Relaxed structures: ScAlN2

One point defect at a time was put into ScAlN2: N vacancy (site 1 of 8); Al vacancy (site 4 of 4). The perfect cell has 32 atoms. Its lattice was held, and the atoms relaxed.

A neutral N vacancy (site 1 of 8) in ScAlN2 (Pm), 32-atom cell, spin-polarized, relaxed in r2SCAN:
31
Lattice="0 6.6419 0 -5.812 -3.321 -0.0036 0.0075 -3.321 10.1541" pbc="T T T"
Al -3.83 -1.649 0.044
Sc -1.051 0 0.034
Al -3.83 1.649 0.044
Sc -1.02 3.321 0.039
N -3.696 -1.65 1.933
N -3.696 1.65 1.933
N -1.081 0 2.132
N -1.056 3.321 2.145
Sc -4.8 -3.321 2.447
Al -1.944 -1.659 2.619
Sc -4.776 0 2.577
Al -1.944 1.659 2.619
N -1.958 -1.657 4.539
N -1.958 1.657 4.539
N -4.845 -3.321 4.553
Al -3.876 -1.701 5.001
Al -0.956 0 4.977
Al -3.876 1.701 5.001
Al -1.015 3.321 4.974
N -3.903 -1.641 6.859
N -0.937 0 6.874
N -3.903 1.641 6.859
N -0.92 3.321 6.863
Sc -1.953 -1.656 7.427
Sc -1.953 1.656 7.427
Sc -4.83 -3.321 7.525
Sc -4.83 0 7.583
N -2.051 -1.654 9.528
N -2.051 1.654 9.528
N -4.747 -3.321 9.709
N -4.762 0 9.769

A neutral N vacancy (site 1 of 8) in ScAlN2 (Pm), 32-atom cell, spin-polarized, relaxed in PBEsol:
31
Lattice="0 6.6691 0 -5.8503 -3.3345 -0.0052 0.0104 -3.3345 9.9239" pbc="T T T"
Al -3.853 -1.655 0.033
Al -3.853 1.655 0.033
N -3.728 -1.66 1.931
N -3.728 1.66 1.931
N -1.09 0 2.088
N -1.07 3.335 2.097
Sc -4.842 -3.335 2.353
Sc -4.825 0 2.462
Al -1.955 -1.665 2.552
Al -1.955 1.665 2.552
N -4.874 -3.335 4.455
N -1.96 -1.663 4.473
N -1.96 1.663 4.473
Al -0.995 3.335 4.844
Al -3.901 -1.696 4.858
Al -0.949 0 4.85
Al -3.901 1.696 4.858
N -3.93 -1.644 6.723
N -3.93 1.644 6.723
N -0.911 3.335 6.747
N -0.933 0 6.762
Sc -1.965 -1.664 7.218
Sc -1.965 1.664 7.218
Sc -4.855 -3.335 7.336
Sc -4.854 0 7.411
N -2.064 -1.663 9.317
N -2.064 1.663 9.317
N -4.782 -3.335 9.522
N -4.798 0 9.582
Sc -1.051 -3.335 9.92
Sc -1.023 0 9.921

A neutral Al vacancy (site 4 of 4) in ScAlN2 (Pm), 32-atom cell, spin-polarized, relaxed in r2SCAN:
31
Lattice="0 6.6419 0 -5.812 -3.321 -0.0036 0.0075 -3.321 10.1541" pbc="T T T"
Sc -1.091 0 0.013
Al -3.85 -1.683 0.058
Al -3.85 1.683 0.058
N -3.744 -1.677 1.929
N -3.744 1.677 1.929
N -1.119 3.321 2.008
N -1.146 0 2.112
Sc -4.836 0 2.337
Sc -4.86 -3.321 2.45
Al -1.985 -1.669 2.561
Al -1.985 1.669 2.561
N -2.078 -1.917 4.444
N -2.078 1.917 4.444
N -4.549 -3.321 4.51
N -4.837 0 4.49
Al -3.899 -1.63 5.024
Al -3.899 1.63 5.024
Al -0.898 3.321 5.002
N -3.861 -1.613 6.871
N -3.861 1.613 6.871
N -0.884 3.321 6.876
Sc -1.901 -1.65 7.403
Sc -1.901 1.65 7.403
Sc -4.806 0 7.598
Sc -4.654 -3.321 7.652
N -0.809 0 7.662
N -2.127 -1.707 9.505
N -2.127 1.707 9.505
N -4.792 0 9.774
N -4.722 -3.321 9.865
Sc -1.039 0 9.9

A neutral Al vacancy (site 4 of 4) in ScAlN2 (Pm), 32-atom cell, spin-polarized, relaxed in PBEsol:
31
Lattice="0 6.6691 0 -5.8503 -3.3345 -0.0052 0.0104 -3.3345 9.9239" pbc="T T T"
Al -3.864 -1.688 0.035
Al -3.864 1.688 0.035
N -3.761 -1.682 1.922
N -3.761 1.682 1.922
N -1.103 3.335 1.966
N -1.145 0 2.067
Sc -4.87 0 2.245
Sc -4.894 -3.335 2.361
Al -1.978 -1.687 2.515
Al -1.978 1.687 2.515
N -4.576 -3.335 4.424
N -2.085 -1.911 4.412
N -4.876 0 4.396
N -2.085 1.911 4.412
Al -3.927 -1.628 4.886
Al -3.927 1.628 4.886
Al -0.898 3.335 4.884
N -3.902 -1.616 6.744
N -3.902 1.616 6.744
N -0.886 3.335 6.776
Sc -1.921 -1.648 7.166
Sc -1.921 1.648 7.166
Sc -4.72 -3.335 7.422
Sc -4.841 0 7.436
N -0.838 0 7.46
N -2.126 -1.702 9.28
N -2.126 1.702 9.28
N -4.747 -3.335 9.639
N -4.826 0 9.593
Sc -1.04 0 9.672
Sc -1.093 -3.335 9.895
